Relaxed structures: PbClI

In PbClI, a fraction x of the I atoms was replaced by Br. Every composition used one cell of 9 atoms with 3 of these sites, and the atoms and the lattice relaxed.

Pb3Cl3I2Br (R3), relaxed in rVV10 (our DFT code):
{"group": "R3", "cell": {"a": 7.749, "c": 18.401}, "sites": [["Br", "3a", 0, 0, 0.7631], ["Cl", "9b", 0.0048, 0.3435, 0.5904], ["I", "3a", 0, 0, 0.1078], ["I", "3a", 0, 0, 0.4427], ["Pb", "9b", 0.0046, 0.6675, 0.3352]]}

Pb3Cl3I2Br (R3), relaxed in LDA (VASP):
{"group": "R3", "cell": {"a": 7.508, "c": 18.156}, "sites": [["Br", "3a", 0, 0, 0.762], ["Cl", "9b", 0.0034, 0.3418, 0.5909], ["I", "3a", 0, 0, 0.1076], ["I", "3a", 0, 0, 0.4422], ["Pb", "9b", 0.0042, 0.6674, 0.3352]]}

Pb3Cl3IBr2 (R3), relaxed in rVV10 (our DFT code):
{"group": "R3", "cell": {"a": 7.7, "c": 18.047}, "sites": [["Br", "3a", 0, 0, 0.4342], ["Br", "3a", 0, 0, 0.7656], ["Cl", "9b", 0.0118, 0.3395, 0.5895], ["I", "3a", 0, 0, 0.1115], ["Pb", "9b", 0.0012, 0.6625, 0.0035]]}

Pb3Cl3IBr2 (R3), relaxed in LDA (VASP):
{"group": "R3", "cell": {"a": 7.46, "c": 17.808}, "sites": [["Br", "3a", 0, 0, 0.4332], ["Br", "3a", 0, 0, 0.7648], ["Cl", "9b", 0.0103, 0.3393, 0.59], ["I", "3a", 0, 0, 0.1113], ["Pb", "9b", 0.0011, 0.6627, 0.0036]]}

PbClBr (P3m1), relaxed in r2SCAN+rVV10 (our DFT code):
{"group": "P3m1", "cell": {"a": 4.372, "c": 5.959}, "sites": [["Br", "1b", "1/3", "2/3", 0.3007], ["Cl", "1c", "2/3", "1/3", 0.7732], ["Pb", "1a", 0, 0, 0.0163]]}

PbClBr (P3m1), relaxed in rVV10 (our DFT code):
{"group": "P3m1", "cell": {"a": 4.419, "c": 5.871}, "sites": [["Br", "1b", "1/3", "2/3", 0.3097], ["Cl", "1c", "2/3", "1/3", 0.7646], ["Pb", "1a", 0, 0, 0.0159]]}

PbClBr (P3m1), relaxed in LDA (VASP):
{"group": "P3m1", "cell": {"a": 4.281, "c": 5.778}, "sites": [["Br", "1b", "1/3", "2/3", 0.6914], ["Cl", "1c", "2/3", "1/3", 0.2346], ["Pb", "1a", 0, 0, 0.9838]]}
